Relaxed structures: W2GaC

In W2GaC, a fraction x of the Ga atoms was replaced by Al. Every composition used one cell of 12 atoms with 3 of these sites, and the atoms and the lattice relaxed.

W2GaC (Cm), relaxed in r2SCAN (our DFT code) (doubtful: the k-mesh, or the interpolation on it, may be too coarse):
{"group": "Cm", "cell": {"a": 5.219, "b": 3.012, "c": 6.9, "beta": 104.6}, "sites": [["C", "2a", 0.1068, 0.5, 0.8204], ["Ga", "2a", 0.4397, 0, 0.3186], ["W", "2a", 0.0008, 0, 0.0039], ["W", "2a", 0.213, 0, 0.638]]}

W2GaC (Cm), relaxed in PBEsol (our DFT code):
{"group": "Cm", "cell": {"a": 5.201, "b": 3.002, "c": 6.872, "beta": 104.6}, "sites": [["C", "2a", 0.1067, 0.5, 0.8202], ["Ga", "2a", 0.4398, 0, 0.319], ["W", "2a", 0.0007, 0, 0.0033], ["W", "2a", 0.2131, 0, 0.6385]]}

W2GaC (Cm), relaxed in SG4 (VASP):
{"group": "Cm", "cell": {"a": 5.196, "b": 2.998, "c": 6.897, "beta": 104.53}, "sites": [["C", "2a", 0.1067, 0.5, 0.8202], ["Ga", "2a", 0.4398, 0, 0.3191], ["W", "2a", 0.0007, 0, 0.0033], ["W", "2a", 0.2131, 0, 0.6384]]}

W2GaC (Cm), relaxed in r2SCAN+SOC (our DFT code):
{"group": "Cm", "cell": {"a": 5.099, "b": 2.946, "c": 7.115, "beta": 103.83}, "sites": [["C", "2a", 0.3934, 0, 0.1801], ["Ga", "2a", 0.0601, 0.5, 0.6803], ["W", "2a", 0.2896, 0.5, 0.368], ["W", "2a", 0.4966, 0.5, 0.9907]]}

W2GaC (Cm), relaxed in HSEsol (our DFT code):
{"group": "Cm", "cell": {"a": 5.197, "b": 3.001, "c": 6.819, "beta": 104.7}, "sites": [["C", "2a", 0.1067, 0.5, 0.8205], ["Ga", "2a", 0.4397, 0, 0.3181], ["W", "2a", 0.2139, 0, 0.6409], ["W", "2a", 0.5, 0.5, 0.0014]]}

W2GaC (Cm), relaxed in HSE06 (our DFT code):
{"group": "Cm", "cell": {"a": 5.23, "b": 3.021, "c": 6.863, "beta": 104.69}, "sites": [["C", "2a", 0.3932, 0, 0.1794], ["Ga", "2a", 0.0604, 0.5, 0.682], ["W", "2a", 0.0005, 0, 0.9997], ["W", "2a", 0.2856, 0.5, 0.358]]}

W6AlGa2C3 (Cm), relaxed in PBEsol (our DFT code):
{"group": "Cm", "cell": {"a": 5.167, "b": 8.942, "c": 6.963, "beta": 104.33}, "sites": [["Al", "2a", 0.2264, 0, 0.6825], ["C", "2a", 0.0611, 0, 0.18], ["C", "4b", 0.0593, 0.3342, 0.1795], ["Ga", "4b", 0.2272, 0.3329, 0.6805], ["W", "2a", 0.1674, 0.5, 0.9961], ["W", "2a", 0.4539, 0, 0.3617], ["W", "4b", 0.165, 0.1677, 0.9966], ["W", "4b", 0.4536, 0.3331, 0.3619]]}

W6AlGa2C3 (Cm), relaxed in SG4 (VASP):
{"group": "Cm", "cell": {"a": 5.089, "b": 8.818, "c": 7.109, "beta": 103.82}, "sites": [["Al", "2a", 0.2268, 0, 0.6819], ["C", "2a", 0.0606, 0, 0.1802], ["C", "4b", 0.0596, 0.3337, 0.1797], ["Ga", "4b", 0.227, 0.3332, 0.68], ["W", "2a", 0.165, 0.5, 0.9925], ["W", "2a", 0.4557, 0, 0.3659], ["W", "4b", 0.1632, 0.1673, 0.9927], ["W", "4b", 0.4557, 0.3332, 0.366]]}

W6AlGa2C3 (Cm), relaxed in r2SCAN+SOC (our DFT code):
{"group": "Cm", "cell": {"a": 5.08, "b": 8.801, "c": 7.178, "beta": 103.66}, "sites": [["Al", "2a", 0.1064, 0, 0.318], ["C", "2a", 0.2729, 0, 0.8199], ["C", "4b", 0.2736, 0.3336, 0.8204], ["Ga", "4b", 0.1065, 0.3333, 0.3202], ["W", "2a", 0.1687, 0.5, 0.0088], ["W", "2a", 0.3773, 0.5, 0.633], ["W", "4b", 0.1705, 0.1673, 0.0088], ["W", "4b", 0.3771, 0.1668, 0.6322]]}

W6AlGa2C3 (Cm), relaxed in HSEsol (our DFT code):
{"group": "Cm", "cell": {"a": 5.063, "b": 8.774, "c": 7.075, "beta": 103.83}, "sites": [["Al", "2a", 0.1066, 0, 0.3174], ["C", "2a", 0.2725, 0, 0.8199], ["C", "4b", 0.2739, 0.3338, 0.8205], ["Ga", "4b", 0.1061, 0.3332, 0.3198], ["W", "2a", 0.168, 0.5, 0.0072], ["W", "2a", 0.3776, 0.5, 0.6347], ["W", "4b", 0.1702, 0.1676, 0.0069], ["W", "4b", 0.3779, 0.1669, 0.6345]]}

W6AlGa2C3 (Cm), relaxed in HSE06 (our DFT code):
{"group": "Cm", "cell": {"a": 5.09, "b": 8.82, "c": 7.121, "beta": 103.82}, "sites": [["Al", "2a", 0.2268, 0, 0.6826], ["C", "2a", 0.0607, 0, 0.18], ["C", "4b", 0.0594, 0.3338, 0.1795], ["Ga", "4b", 0.2274, 0.3332, 0.6802], ["W", "2a", 0.165, 0.5, 0.9932], ["W", "2a", 0.4556, 0, 0.3648], ["W", "4b", 0.1631, 0.1674, 0.9935], ["W", "4b", 0.4556, 0.3332, 0.3651]]}

W6Al2GaC3 (Cm), relaxed in PBEsol (our DFT code):
{"group": "Cm", "cell": {"a": 5.073, "b": 8.791, "c": 7.152, "beta": 103.7}, "sites": [["Al", "4b", 0.2732, 0.1665, 0.3185], ["C", "2a", 0.4408, 0.5, 0.8209], ["C", "4b", 0.4398, 0.167, 0.8202], ["Ga", "2a", 0.273, 0.5, 0.3204], ["W", "2a", 0.0447, 0.5, 0.6342], ["W", "2a", 0.3372, 0, 0.0068], ["W", "4b", 0.0443, 0.1665, 0.6345], ["W", "4b", 0.3354, 0.3339, 0.007]]}

W2AlC (Cm), relaxed in r2SCAN (our DFT code):
{"group": "Cm", "cell": {"a": 5.056, "b": 2.92, "c": 7.265, "beta": 103.42}, "sites": [["Al", "2a", 0.4396, 0, 0.3189], ["C", "2a", 0.1069, 0.5, 0.8208], ["W", "2a", 0.0029, 0, 0.0077], ["W", "2a", 0.2108, 0, 0.6335]]}

W2AlC (Cm), relaxed in PBEsol (our DFT code):
{"group": "Cm", "cell": {"a": 5.06, "b": 2.922, "c": 7.203, "beta": 103.55}, "sites": [["Al", "2a", 0.4397, 0, 0.319], ["C", "2a", 0.1069, 0.5, 0.8206], ["W", "2a", 0.0024, 0, 0.0064], ["W", "2a", 0.2113, 0, 0.6348]]}

W2AlC (Cm), relaxed in SG4 (VASP):
{"group": "Cm", "cell": {"a": 5.059, "b": 2.922, "c": 7.213, "beta": 103.53}, "sites": [["Al", "2a", 0.0603, 0.5, 0.681], ["C", "2a", 0.3931, 0, 0.1794], ["W", "2a", 0.2887, 0.5, 0.3652], ["W", "2a", 0.4975, 0.5, 0.9936]]}

W2AlC (Cm), relaxed in r2SCAN+SOC (our DFT code):
{"group": "Cm", "cell": {"a": 5.056, "b": 2.92, "c": 7.26, "beta": 103.43}, "sites": [["Al", "2a", 0.0604, 0.5, 0.6811], ["C", "2a", 0.3931, 0, 0.1792], ["W", "2a", 0.2891, 0.5, 0.3666], ["W", "2a", 0.4972, 0.5, 0.9922]]}

W2AlC (Cm), relaxed in HSEsol (our DFT code):
{"group": "Cm", "cell": {"a": 5.025, "b": 2.903, "c": 7.197, "beta": 103.46}, "sites": [["Al", "2a", 0.4397, 0, 0.3189], ["C", "2a", 0.1069, 0.5, 0.8207], ["W", "2a", 0.0024, 0, 0.0063], ["W", "2a", 0.2113, 0, 0.635]]}
